Magnetic moments of Mn3AgO6 (Cc)

The starting structure is that of LiCo3O6 (Cc), with Co replaced by Mn, and Li replaced by Ag.

Method
VASP relaxed the atoms and the lattice in PBE+U, with PBE PAW potentials (O, Mn_pv, Ag), a 520 eV cutoff, Gaussian smearing of 0.05 eV, U = 3.9 eV on Mn d and 5×5×2 k-points along the computed cell's own vectors. r2SCAN was run once at that geometry, with no U, from the same starting spins. The spins are collinear and spin–orbit coupling is left out, so no moment has an orbital part. An atom's moment is the part within a sphere round it, so the atoms' moments needn't add up to the cell's. In a test, such moments on V to Ni lay typically 0.2 to 0.4 μB from measured ordered moments. In a test, a search of spin orders like the one below ended with antiparallel spins for three in four known antiferromagnets, and with parallel ones for seven in eight ferromagnets.

Computing times, on virtual CPUs of a shared Intel Xeon server
Method | k-points | Work | Runs | Total CPU time
PBE+U (VASP) | 5×5×2 | 1 cell of 20 atoms, relaxed | 7 | 2.2 h
r2SCAN (VASP) | 5×5×2 | 1 cell of 20 atoms, fixed geometry | 1 | 62 min
A total includes any relaxation, mostly from another method's geometry, and further runs for band edges, spin states, other properties or references, whose cells and meshes can differ.

The atoms moved far, or the cell changed much in shape, as it relaxed. So its bonds may not be those of the starting structure. The PBE+U formation energy is against the pure elements, each relaxed by the same method but with no U on Mn. It includes the fitted corrections of Wang et al. (2021) that the Materials Project uses: −0.687 eV for each O and −1.668 eV for each Mn. In a test on known compounds, such values lay typically 0.05 eV per atom from measured enthalpies, and over 0.18 in one case of ten. It doesn't show whether the crystal is stable against other compounds.

Structure
The crystal is monoclinic, Cc (No. 9), with a = 8.769 Å, b = 5.233 Å, c = 12.098 Å, β = 95.8°. These and the sites are of the conventional cell, and the computed one has 20 atoms.

Element | Site | Position | Spin moment in PBE+U (μB) | Spin moment in r2SCAN (μB)
O | 4a | 0.2575, 0.2609, 0.0780 | −0.12 | −0.04
O | 4a | 0.2372, 0.3940, 0.4209 | −0.12 | −0.03
O | 4a | 0.0908, 0.1969, 0.5879 | −0.07 | 0.04
O | 4a | 0.4271, 0.2444, 0.5806 | −0.11 | −0.04
O | 4a | 0.4022, 0.1017, 0.9209 | −0.13 | −0.04
O | 4a | 0.0679, 0.0621, 0.9104 | −0.06 | 0.03
Mn | 4a | 0.4130, 0.5723, 0.4980 | 3.28 | 3.04
Mn | 4a | 0.0814, 0.5662, 0.4990 | 3.88 | 3.74
Mn | 4a | 0.2463, 0.0688, 0.5012 | 3.33 | 3.07
Ag | 4a | 0.0336, 0.0885, 0.2429 | −0.04 | −0.01

Results
Net spin moment of the 20-atom cell: PBE+U gives 20.00 μB, r2SCAN gives 20.00 μB
Formation energy: PBE+U gives −1.640 eV/atom
Volume: PBE+U gives 13.81 Å³ per atom

In PBE+U the state given has parallel spins, and a gap at the computed k-points. Its spins started with sizes of 5 μB on Mn. The crystal was first relaxed from a start with parallel spins, and two other patterns of signs were then tried at that geometry. The first state is the one given. The nearest other had antiparallel spins that cancel, and lay 37 meV per atom of Mn above it. An order that wasn't tried may lie lower. The relaxation kept the symmetry of the atoms and their starting spins. Any distortions of under 0.02 Å were then averaged out.